Relaxed structures: TiSnS4

In TiSnS4 at 4 GPa, every Ti atom was replaced by Zr or Nb. Each began in the structure of TiSnS4, and the atoms and the lattice relaxed at 4 GPa within its symmetry.

ZrSnS4 (P2/m), at 4 GPa, relaxed in PBE+D3(BJ) (VASP):
{"group": "P2/m", "cell": {"a": 5.429, "b": 3.587, "c": 6.292, "beta": 91.98}, "sites": [["S", "2m", 0.2743, 0, 0.6661], ["S", "2n", 0.2704, 0.5, 0.171], ["Sn", "1a", 0, 0, 0], ["Zr", "1f", 0, 0.5, 0.5]]}

NbSnS4 (P2/m), at 4 GPa, relaxed in PBE+D3(BJ) (VASP):
{"group": "P2/m", "cell": {"a": 5.311, "b": 3.441, "c": 6.36, "beta": 90.88}, "sites": [["Nb", "1f", 0, 0.5, 0.5], ["S", "2m", 0.2724, 0, 0.3444], ["S", "2n", 0.2737, 0.5, 0.8137], ["Sn", "1a", 0, 0, 0]]}
